Tetragonal Na2AgPS4 from first principles

Na2AgPS4 was modelled from Na2AgAsS4 (I-4) by replacing As by P.

VASP relaxed the cell in HSE06, with PBE PAW potentials (Na_pv, P, S, Ag), a 450 eV cutoff, Gaussian smearing of 0.02 eV, 25% exact exchange screened at 0.2 1/Å, and energies, forces and stresses corrected to twice the k-points along each axis by r2SCAN's change. A copy was also relaxed with r2SCAN (VASP) and the machine-learned potential PET-MAD-S 1.6.

Computing times, on virtual CPUs of a shared Intel Xeon server
Method | k-points | One run
HSE06 (VASP) | 3×3×3 | 8.8 min on 1 CPU
r2SCAN (VASP) | 6×6×6 | 3.1 min on 1 CPU
LAK (VASP) | 6×6×6 | 4 min on 1 CPU
B1WC (VASP) | 3×3×3 | 86 s on 4 CPUs
PET-MAD-S 1.6 | n/a | under 1 s on 1 CPU
One run is the wall time to compute the 8-atom cell from scratch, at fixed geometry with those k-points, plus any analysis of its bands, orbitals and charges, which differs between methods. Semilocal runs correct the energies, forces and stresses of HSE06 (VASP) for a coarse k-mesh, and a single run's time leaves them out.

The formation energy's elemental references include orthorhombic P and the S8 molecule. The HSE06 k-mesh is coarse, which can put its gap about 0.05 eV off.

The crystal is tetragonal, I-4 (No. 82), with a = 7.005 Å, c = 7.320 Å. Its sites are Na 2a (0, 0, 0), 2d (1/2, 0, 1/4); S 8g (0.159, 0.320, 0.408); P 2c (0, 1/2, 1/4); Ag 2b (0, 0, 1/2). Ag has 4 S at 2.59 Å; P has 4 S at 2.04 Å.

Property | Method and value
Band gap (eV) | HSE06 gives 2.88, r2SCAN gives 2.11
Formation energy (eV/atom) | HSE06 gives −0.734, r2SCAN gives −0.793, PET-MAD-S 1.6 gives −0.808
Volume per atom (Å³) | HSE06 gives 22.45, r2SCAN gives 22.06, PET-MAD-S 1.6 gives 22.10
Bulk modulus (GPa) | PET-MAD-S 1.6 gives 34
Harmonic-mean electron mass (m_e) | r2SCAN gives 0.917
Harmonic-mean hole mass (m_e) | r2SCAN gives 0.97

Local-orbital LDA in the program SIESTA disagrees on the volume per atom, giving 20.48 Å³.

At 0 K, PET-MAD-S 1.6 finds it unstable, with imaginary vibration in a supercell of 64 atoms (down to 30i cm⁻¹).